Relaxed structures: WMoCuAl5

In WMoCuAl5, one Al atom in 20 (next to 8 Al and 4 W) was replaced by Si, Zn or Sn. All runs used one cell of 32 atoms, in which the atoms and the lattice relaxed.

Si substituting for Al (next to 8 Al and 4 W) in WMoCuAl5 (P4/mmm), 1 in 20, relaxed in PBEsol (GPAW):
{"group": "I4/mmm", "cell": {"a": 7.503, "c": 16.39}, "sites": [["Al", "2b", 0, 0, 0.5], ["Al", "4c", 0, 0.5, 0], ["Al", "16n", 0, 0.2483, 0.1323], ["Al", "16n", 0, 0.2516, 0.3704], ["Cu", "8f", 0.25, 0.25, 0.25], ["Mo", "4d", 0, 0.5, 0.25], ["Mo", "4e", 0, 0, 0.2528], ["Si", "2a", 0, 0, 0], ["W", "8h", 0.2389, 0.2389, 0]]}

Zn substituting for Al (next to 8 Al and 4 W) in WMoCuAl5 (P4/mmm), 1 in 20, relaxed in PBEsol (GPAW):
{"group": "I4/mmm", "cell": {"a": 7.501, "c": 16.411}, "sites": [["Al", "2b", 0, 0, 0.5], ["Al", "4c", 0, 0.5, 0], ["Al", "16n", 0, 0.2494, 0.1295], ["Al", "16n", 0, 0.2501, 0.3694], ["Cu", "8f", 0.25, 0.25, 0.25], ["Mo", "4d", 0, 0.5, 0.25], ["Mo", "4e", 0, 0, 0.2496], ["W", "8h", 0.2484, 0.2484, 0.5], ["Zn", "2a", 0, 0, 0]]}

Sn substituting for Al (next to 8 Al and 4 W) in WMoCuAl5 (P4/mmm), 1 in 20, relaxed in PBEsol (GPAW):
{"group": "I4/mmm", "cell": {"a": 7.563, "c": 16.44}, "sites": [["Al", "2b", 0, 0, 0.5], ["Al", "4c", 0, 0.5, 0], ["Al", "16n", 0, 0.2482, 0.369], ["Al", "16n", 0, 0.254, 0.133], ["Cu", "8f", 0.25, 0.25, 0.25], ["Mo", "4d", 0, 0.5, 0.25], ["Mo", "4e", 0, 0, 0.2489], ["Sn", "2a", 0, 0, 0], ["W", "8h", 0.2427, 0.2427, 0.5]]}
